Computed properties of LaScTaNbO8 (I-4)

LaScTaNbO8 was derived from LaScNb2O8 (I-4; itself made from LaNbO4 by substitution) by replacing 50% of the Nb by Ta in an ordered pattern.

Structure relaxed by PBE in the program VASP. Relaxed separately: the machine-learned potential SevenNet-l3i5+D3(BJ).

Computing times, on virtual CPUs of a shared server
Method | k-points | One run
PBE (VASP) | 7×7×7 | 2.5 min on 6 CPUs
SevenNet-l3i5+D3(BJ) | n/a | under 1 s on 1 CPU
One run is the wall time to compute the 12-atom cell from scratch, at fixed geometry with those k-points, plus any analysis of its bands, orbitals and charges, which differs between methods.

A machine-learned potential finds that this structure, once disturbed, distorts and gains at least 10 meV per atom.

Property | Method and value
Band gap (eV) | PBE gives 3.59
Formation energy (eV/atom) | PBE gives −3.114, SevenNet-l3i5+D3(BJ) gives −3.105
Volume per atom (Å³) | PBE gives 12.79, SevenNet-l3i5+D3(BJ) gives 12.57
Harmonic-mean electron mass (m_e) | PBE gives 2.598

In PBE the gap is nearly direct; the valence edge is mainly O p; the conduction edge is mainly Sc d and Nb d.

At 0 K, SevenNet-l3i5+D3(BJ) finds it unstable against strain.

Tetragonal, I-4 (No. 82), with a = 5.246 Å, c = 11.154 Å
O 8g (0.310, 0.250, 0.0833), 8g (0.251, 0.339, 0.3438)
Sc 2a (0, 0, 0)
Ta 2b (0, 0, 1/2)
Nb 2c (0, 1/2, 1/4)
La 2d (1/2, 0, 1/4)

La has 8 O at 2.44 to 2.48 Å; Sc has 8 O at 2.29 to 2.34 Å; Ta has 4 O at 1.89 Å.